Co2Pd4Ge2Si (Pm)

This crystal was built from Pt2Pd4Ge2Si (Pm; itself made from Pd2Ge by substitution) by replacing Pt by Co.

PBE: plane-wave DFT (Quantum ESPRESSO), gave the structure
PET-OMat-S: machine-learned potential, relaxed for itself
r2SCAN: meta-GGA DFT (VASP), at the PBE geometry

Computing times, on virtual CPUs of a shared server
Method | k-points | One run
PBE (Quantum ESPRESSO) | 6×9×6 | 4.4 min on 16 CPUs
r2SCAN (VASP) | 6×9×6 | not given
PET-OMat-S | n/a | under 1 s on 1 CPU
One run is the wall time to compute the 9-atom cell from scratch, at fixed geometry with those k-points, plus any analysis of its bands, orbitals and charges, which differs between methods.

The density of states is a broadened average over interpolated bands, and can be 20% or more from the value at the Fermi level itself. The spins were started parallel, and another order may lie lower.

Property | Method and value
Formation energy (eV/atom) | PBE gives −0.369, PET-OMat-S gives −0.391
Spin moment per atom (μB) | PBE gives 0.19, r2SCAN gives 0.22
Volume per atom (Å³) | PBE gives 14.29, PET-OMat-S gives 14.25
Bulk modulus (GPa) | PET-OMat-S gives 151
Density of states at E_F (states/eV per atom) | PBE gives 0.59, r2SCAN gives 0.39

It has no band gap in PBE, and the states at the Fermi level are mainly Co d.

At 0 K, PET-OMat-S finds no imaginary vibration in a supercell of 72 atoms.

The crystal is monoclinic (Pm). Its primitive cell in JSON:
{"lattice_angstrom": [[6.3993, 0.0, 0.1217], [0.0, 3.5553, 0.0], [-3.0911, 0.0, 5.5931]], "species": ["Si", "Ge", "Ge", "Pd", "Pd", "Pd", "Pd", "Co", "Co"], "fractional": [[0.672, 0.0, 0.3259], [0.3681, 0.0, 0.6899], [0.9854, 0.5, 0.0058], [0.4217, 0.5, 0.0241], [0.6166, 0.5, 0.5949], [0.2584, 0.0, 0.271], [0.011, 0.0, 0.7262], [0.9193, 0.5, 0.3526], [0.7476, 0.0, 0.0096]]}